Relaxed structures: Sc3In2Ga3

A uniaxial stress strained Sc3In2Ga3 along [0001]. Positive strain is tensile. The atoms and the rest of the lattice relaxed, so that the only stress is the imposed one.

Sc3In2Ga3 (P-6m2), -1% uniaxial strain along [0001], relaxed in LDA (GPAW):
{"group": "P-6m2", "cell": {"a": 6.328, "c": 4.534}, "sites": [["Ga", "3k", 0.2959, 0.1479, 0.5], ["In", "1d", "1/3", "2/3", 0.5], ["In", "1e", "2/3", "1/3", 0], ["Sc", "3j", 0.1639, 0.3278, 0]]}

Sc3In2Ga3 (P-6m2), +1% uniaxial strain along [0001], relaxed in LDA (GPAW):
{"group": "P-6m2", "cell": {"a": 6.289, "c": 4.626}, "sites": [["Ga", "3k", 0.2945, 0.1473, 0.5], ["In", "1d", "1/3", "2/3", 0.5], ["In", "1e", "2/3", "1/3", 0], ["Sc", "3j", 0.164, 0.328, 0]]}

Sc3In2Ga3 (P-6m2), +2% uniaxial strain along [0001], relaxed in LDA (GPAW):
{"group": "P-6m2", "cell": {"a": 6.27, "c": 4.672}, "sites": [["Ga", "3k", 0.2941, 0.147, 0.5], ["In", "1d", "1/3", "2/3", 0.5], ["In", "1e", "2/3", "1/3", 0], ["Sc", "3j", 0.1641, 0.3281, 0]]}

Sc3In2Ga3 (P-6m2), +2% uniaxial strain along [0001], other dimensions held, relaxed in LDA (GPAW):
{"group": "P-6m2", "cell": {"a": 6.309, "c": 4.672}, "sites": [["Ga", "3k", 0.293, 0.1465, 0.5], ["In", "1d", "1/3", "2/3", 0.5], ["In", "1e", "2/3", "1/3", 0], ["Sc", "3j", 0.1641, 0.3281, 0]]}
